Relaxed structures: CuCN2

A uniaxial stress strained CuCN2 along [0001]. Positive strain is tensile. Indices refer to the conventional cell of the ordered crystal (R-3m). The atoms and the rest of the lattice relaxed, so that the only stress is the imposed one.

CuCN2 (R-3m), unstable to distortion according to a learned potential, relaxed in TM (VASP):
{"group": "R-3m", "cell": {"a": 3.142, "c": 14.045}, "sites": [["C", "3b", 0, 0, 0.5], ["Cu", "3a", 0, 0, 0], ["N", "6c", 0, 0, 0.4118]]}

CuCN2 (R-3m), -1.5% uniaxial strain along [0001], relaxed in r2SCAN (VASP):
{"group": "R-3m", "cell": {"a": 3.184, "c": 13.753}, "sites": [["C", "3b", 0, 0, 0.5], ["Cu", "3a", 0, 0, 0], ["N", "6c", 0, 0, 0.4105]]}

CuCN2 (R-3m), -1.5% uniaxial strain along [0001], relaxed in PBEsol (VASP):
{"group": "R-3m", "cell": {"a": 3.152, "c": 13.726}, "sites": [["C", "3b", 0, 0, 0.5], ["Cu", "3a", 0, 0, 0], ["N", "6c", 0, 0, 0.4099]]}

CuCN2 (R-3m), -1.5% uniaxial strain along [0001], relaxed in TM (VASP):
{"group": "R-3m", "cell": {"a": 3.162, "c": 13.837}, "sites": [["C", "3b", 0, 0, 0.5], ["Cu", "3a", 0, 0, 0], ["N", "6c", 0, 0, 0.4106]]}

CuCN2 (R-3m), -3% uniaxial strain along [0001], relaxed in r2SCAN (VASP):
{"group": "R-3m", "cell": {"a": 3.207, "c": 13.544}, "sites": [["C", "3b", 0, 0, 0.5], ["Cu", "3a", 0, 0, 0], ["N", "6c", 0, 0, 0.4092]]}

CuCN2 (R-3m), -3% uniaxial strain along [0001], relaxed in PBEsol (VASP):
{"group": "R-3m", "cell": {"a": 3.176, "c": 13.517}, "sites": [["C", "3b", 0, 0, 0.5], ["Cu", "3a", 0, 0, 0], ["N", "6c", 0, 0, 0.4086]]}

CuCN2 (R-3m), -3% uniaxial strain along [0001], relaxed in TM (VASP):
{"group": "R-3m", "cell": {"a": 3.187, "c": 13.627}, "sites": [["C", "3b", 0, 0, 0.5], ["Cu", "3a", 0, 0, 0], ["N", "6c", 0, 0, 0.4093]]}

CuCN2 (R-3m), -4.5% uniaxial strain along [0001], relaxed in r2SCAN (VASP):
{"group": "R-3m", "cell": {"a": 3.231, "c": 13.334}, "sites": [["C", "3b", 0, 0, 0.5], ["Cu", "3a", 0, 0, 0], ["N", "6c", 0, 0, 0.4079]]}

CuCN2 (R-3m), -4.5% uniaxial strain along [0001], relaxed in PBEsol (VASP):
{"group": "R-3m", "cell": {"a": 3.202, "c": 13.308}, "sites": [["C", "3b", 0, 0, 0.5], ["Cu", "3a", 0, 0, 0], ["N", "6c", 0, 0, 0.4073]]}

CuCN2 (R-3m), -4.5% uniaxial strain along [0001], relaxed in TM (VASP):
{"group": "R-3m", "cell": {"a": 3.213, "c": 13.416}, "sites": [["C", "3b", 0, 0, 0.5], ["Cu", "3a", 0, 0, 0], ["N", "6c", 0, 0, 0.408]]}

CuCN2 (R-3m), -4.5% uniaxial strain along [0001], other dimensions held, relaxed in r2SCAN (VASP):
{"group": "R-3m", "cell": {"a": 3.163, "c": 13.334}, "sites": [["C", "3b", 0, 0, 0.5], ["Cu", "3a", 0, 0, 0], ["N", "6c", 0, 0, 0.4082]]}

CuCN2 (R-3m), -4.5% uniaxial strain along [0001], other dimensions held, relaxed in PBEsol (VASP):
{"group": "R-3m", "cell": {"a": 3.13, "c": 13.308}, "sites": [["C", "3b", 0, 0, 0.5], ["Cu", "3a", 0, 0, 0], ["N", "6c", 0, 0, 0.4075]]}

CuCN2 (R-3m), -4.5% uniaxial strain along [0001], other dimensions held, relaxed in TM (VASP):
{"group": "R-3m", "cell": {"a": 3.14, "c": 13.416}, "sites": [["C", "3b", 0, 0, 0.5], ["Cu", "3a", 0, 0, 0], ["N", "6c", 0, 0, 0.4083]]}
